Computed properties of GaLuO3 (Cm)

GaLuO3 was derived from GaAlO3 (Cm; itself made from Al2O3 by substitution) by replacing Al by Lu.

PBE: plane-wave DFT (VASP), gave the structure
HSE06@PBE: hybrid DFT (GPAW), at the PBE geometry
MACE-MPA-0+D3(BJ): machine-learned potential, relaxed for itself

Computing times, on virtual CPUs of a shared server
Method | k-points | One run
PBE (VASP) | 9×5×9 | not given
rSCAN (GPAW) | 9×5×9 | 15 min on 8 CPUs
HSE06@PBE (GPAW) | 5×3×5 | 9.6 min on 8 CPUs
MACE-MPA-0+D3(BJ) | n/a | under 1 s on 1 CPU
One run is the wall time to compute the 10-atom cell from scratch, at fixed geometry with those k-points, plus any analysis of its bands, orbitals and charges, which differs between methods.

An atom moved by 1.3 Å as the cell relaxed, so its bonds may not be those that it was built with. PBE (VASP): With the Lu_3 pseudopotential, Lu's bonds to O and F come out up to about 1% shorter than in all-electron runs with the same functional, and volumes up to 4% smaller.

Band gap (eV): PBE gives 2.55, HSE06@PBE gives 4.27
Formation energy (eV/atom): PBE gives −2.685, MACE-MPA-0+D3(BJ) gives −2.947
Volume per atom (Å³): PBE gives 11.63, MACE-MPA-0+D3(BJ) gives 11.38
Bulk modulus (GPa): MACE-MPA-0+D3(BJ) gives 175

In PBE the gap is indirect; the valence edge is mainly O p; the conduction edge is mainly Ga s and O s.

At 0 K, MACE-MPA-0+D3(BJ) finds no imaginary vibration in a supercell of 20 atoms.

The crystal is monoclinic (Cm). Its primitive cell in JSON:
{"lattice_angstrom": [[0.0, -3.0456, -0.0001], [-6.155, 0.0, -0.0155], [1.5413, 1.5229, -6.2001]], "species": ["O", "O", "O", "O", "O", "O", "Lu", "Lu", "Ga", "Ga"], "fractional": [[0.2566, 0.1062, 0.3132], [0.9135, 0.9074, 0.6271], [0.5911, 0.2513, 0.9822], [0.0957, 0.742, 0.9914], [0.9177, 0.4082, 0.6354], [0.2735, 0.5673, 0.3469], [0.7271, 0.8173, 0.2542], [0.464, 0.6829, 0.728], [0.0027, 0.1976, 0.8054], [0.758, 0.3197, 0.3161]]}